Mn3Fe2RuAs3 (Amm2)

Mn3Fe2RuAs3 was modelled from MnFeAs (P-62m) by replacing 33.3% of the Fe by Ru in an ordered pattern.

Structure relaxed by PBE in the program GPAW. Also run on that structure: r2SCAN (VASP) and all-electron LDA (FLEUR). Relaxed separately: the machine-learned potential SevenNet-l3i5.

Computing times, on virtual CPUs of a shared server
Method | k-points | One run
PBE (GPAW) | 6×6×10 | 2.6 min on 8 CPUs
LDA (FLEUR) | 6×6×10 | not given
r2SCAN (VASP) | 6×6×10 | not given
SevenNet-l3i5 | n/a | under 1 s on 1 CPU
One run is the wall time to compute the 9-atom cell from scratch, at fixed geometry with those k-points, plus any analysis of its bands, orbitals and charges, which differs between methods.

The density of states is a broadened average over interpolated bands, and can be 20% or more from the value at the Fermi level itself. The formation energy's elemental references include antiferromagnetic fcc Mn. The spins were started parallel, and another order may lie lower.

data_Mn3Fe2RuAs3
_symmetry_space_group_name_H-M 'Amm2'
_symmetry_Int_Tables_number 38
_cell_length_a 3.462
_cell_length_b 11.013
_cell_length_c 6.469
_cell_angle_alpha 90
_cell_angle_beta 90
_cell_angle_gamma 90
loop_
_atom_site_label
_atom_site_fract_x
_atom_site_fract_y
_atom_site_fract_z
Mn1 0.5 0 0.6071
Mn2 0.5 0.2061 0.198
Ru1 0 0 0.2573
Fe1 0 0.3709 0.3695
As1 0 0.332 0.0028
As2 0.5 0 0.9948

Formation energy (eV/atom): PBE gives −0.169, SevenNet-l3i5 gives −0.254
Spin moment per atom (μB): PBE gives 1.41, r2SCAN gives 1.54, LDA gives 1.38
Volume per atom (Å³): PBE gives 13.70, SevenNet-l3i5 gives 13.58
Bulk modulus (GPa): SevenNet-l3i5 gives 169
Density of states within 0.4 eV of E_F (states/eV per atom): PBE gives 0.56, r2SCAN gives 0.43, LDA gives 0.72

It has no band gap in PBE, and the states at the Fermi level are mainly Mn d and Fe d.

At 0 K, SevenNet-l3i5 finds a vibration that is very soft or unstable.